Relaxed structures: CaCl2

Films of CaCl2 with (110) faces were cut to different thicknesses. Each has the bulk's composition, and bare surfaces. The in-plane lattice was held at the bulk's, and all atoms relaxed.

The (110) surface of CaCl2 (Fm-3m), 4.7 Å film, relaxed in PBEsol (Quantum ESPRESSO):
6
Lattice="4.6804 0 0 0 6.619 0 0 0 15.342" pbc="T T F"
Cl 0 1.733 6.355
Cl 0 4.886 6.355
Ca 2.34 3.31 6.972
Ca 0 0 8.37
Cl 2.34 1.576 8.987
Cl 2.34 5.043 8.987

The (110) surface of CaCl2 (Fm-3m), 7.0 Å film, relaxed in PBEsol (Quantum ESPRESSO):
9
Lattice="4.6804 0 0 0 6.619 0 0 0 17.684" pbc="T T F"
Cl 0 1.698 6.446
Cl 0 4.921 6.446
Ca 2.34 3.31 6.726
Ca 0 0 8.842
Cl 2.34 1.613 8.842
Cl 2.34 5.006 8.842
Ca 2.34 3.31 10.958
Cl 0 1.698 11.238
Cl 0 4.921 11.238

The (110) surface of CaCl2 (Fm-3m), 9.4 Å film, relaxed in PBEsol (Quantum ESPRESSO):
12
Lattice="4.6804 0 0 0 6.619 0 0 0 20.026" pbc="T T F"
Cl 0 1.706 6.382
Cl 0 4.913 6.382
Ca 2.34 3.31 6.802
Ca 0 0 8.576
Cl 2.34 1.624 8.884
Cl 2.34 4.995 8.884
Cl 0 1.685 11.142
Cl 0 4.934 11.142
Ca 2.34 3.31 11.45
Ca 0 0 13.224
Cl 2.34 1.603 13.644
Cl 2.34 5.016 13.644

The (110) surface of CaCl2 (Fm-3m), 11.7 Å film, relaxed in PBEsol (Quantum ESPRESSO):
15
Lattice="4.6804 0 0 0 6.619 0 0 0 22.3679" pbc="T T F"
Cl 0 1.701 6.416
Cl 0 4.918 6.416
Ca 2.34 3.31 6.77
Ca 0 0 8.69
Cl 2.34 1.627 8.87
Cl 2.34 4.992 8.87
Cl 0 1.649 11.184
Ca 2.34 3.31 11.184
Cl 0 4.97 11.184
Cl 2.34 1.627 13.498
Cl 2.34 4.992 13.498
Ca 0 0 13.678
Ca 2.34 3.31 15.598
Cl 0 1.701 15.952
Cl 0 4.918 15.952
